Crystal record: Sr2YScAg4Zn4 (C2/m)

This crystal was derived from SrYAu2Zn2 (P-3m1) by replacing 50% of the Y by Sc in an ordered pattern, then replacing Au by Ag.

The geometry is from r2SCAN (our DFT code, 500 eV cutoff) under symmetry constraints. Values from the hybrid HSE06 (our DFT code), PBEsol (our DFT code) and the machine-learned potential PET-OMat-S follow a separate relaxation.

Computing times, on virtual CPUs of a shared AMD EPYC server
Method | k-points | One run
r2SCAN (our DFT code) | 7×5×7 | 1.9 min on 2 CPUs
r2SCAN (VASP) | 7×5×7 | not given
PBEsol (our DFT code) | 7×5×7 | 1.7 min on 1 CPU
r2SCAN+rVV10+SOC (our DFT code) | 7×5×7 | 4.5 min on 8 CPUs
HSE06 (our DFT code) | 7×5×7 | 76 s on 16 CPUs
HISS (our DFT code) | 7×5×7 | 1.7 min on 16 CPUs
PET-OMat-S | n/a | under 1 s on 1 CPU
One run is the wall time to compute the 12-atom cell from scratch, at fixed geometry with those k-points, plus any analysis of its bands, orbitals and charges, which differs between methods.

HSE06 tends to make a metal's bands too wide and its moments too large, so a GGA is often nearer to measurement. The density of states is a broadened average over interpolated bands, and can be 20% or more from the value at the Fermi level itself.

The crystal is monoclinic, C2/m (No. 12), with a = 17.052 Å, b = 4.573 Å, c = 7.929 Å, β = 117.7°. Its sites are Zn 4i (0.1012, 0, 0.430), 4i (0.4037, 0, 0.066); Sr 4i (0.2484, 0, 0.247); Sc 2a (0, 0, 0); Y 2d (0, 1/2, 1/2); Ag 4i (0.1014, 0, 0.772), 4i (0.5993, 0, 0.263).

At 0 K, PBEsol finds no imaginary vibration at the zone centre.

Formation energy (eV/atom): r2SCAN gives −0.295, HSE06 gives −0.267, PBEsol gives −0.287, PET-OMat-S gives −0.307
Volume per atom (Å³): r2SCAN gives 22.81, HSE06 gives 23.54, PBEsol gives 22.04, PET-OMat-S gives 23.32
Bulk modulus (GPa): PBEsol gives 54, PET-OMat-S gives 47
Density of states within 0.4 eV of E_F (states/eV per atom): r2SCAN gives 0.71, HSE06 gives 0.65, PBEsol gives 0.73
Shear modulus (GPa): PBEsol gives 17, PET-OMat-S gives 17
Debye temperature from elasticity (K): PBEsol gives 199, PET-OMat-S gives 199
Highest phonon at Γ (cm⁻¹): PBEsol gives 197, PET-OMat-S gives 181

It has no band gap in r2SCAN. It has none in HSE06 or HISS either.